Computed properties of Ta2VNb3 (P4/mmm)

Ta2VNb3 was modelled from Ta2VMo3 (P4/mmm) by replacing Mo by Nb.

The geometry is from PBEsol (420 eV cutoff) under symmetry constraints. Values from the hybrid HSE06, the machine-learned potential PET-OMat-S and r2SCAN follow a separate relaxation.

Computing times, on virtual CPUs of a shared AMD EPYC server
Method | k-points | One run
PBEsol | 13×13×4 | 60 s on 1 CPU
r2SCAN | 13×13×4 | 36 s on 1 CPU
HSE06 | 11×11×3 | 45 s on 4 CPUs
PET-OMat-S | n/a | under 1 s on 1 CPU
One run is the wall time to compute the 6-atom cell from scratch, at fixed geometry with those k-points, plus any analysis of its bands, orbitals and charges, which differs between methods.

HSE06 tends to make a metal's bands too wide and its moments too large, so a GGA is often nearer to measurement. The density of states is a broadened average over interpolated bands, and can be 20% or more from the value at the Fermi level itself.

The crystal is tetragonal (P4/mmm). Its primitive cell in JSON:
{"lattice_angstrom": [[3.2278, 0.0, 0.0], [0.0, 3.2278, 0.0], [0.0, 0.0, 9.7104]], "species": ["V", "Nb", "Nb", "Nb", "Ta", "Ta"], "fractional": [[0.0, 0.0, 0.0], [0.5, 0.5, 0.5], [0.5, 0.5, 0.1559], [0.5, 0.5, 0.8441], [0.0, 0.0, 0.3292], [0.0, 0.0, 0.6708]]}

Property | PBEsol | HSE06 | PET-OMat-S | r2SCAN
Formation energy (eV/atom) | 0.031 | 0.033 | 0.031 | 0.034
Volume per atom (Å³) | 16.86 | 17.22 | 17.53 | 17.29
Bulk modulus (GPa) | 192 | n/a | n/a | 186
Density of states at E_F (states/eV per atom) | 1.49 | 1.23 | n/a | 1.47
Shear modulus (GPa) | 36 | n/a | n/a | 30
Debye temperature from elasticity (K) | 235 | n/a | n/a | 217
Highest phonon at Γ (cm⁻¹) | 215 | 214 | 211 | 214

It has no band gap in PBEsol, and the states at the Fermi level are mainly Nb d, Ta d and V d. It has none in HSE06 either.

At 0 K, PBEsol finds no imaginary vibration at the zone centre, though HSE06 finds it unstable against strain. In PBEsol it is unstable against its elements.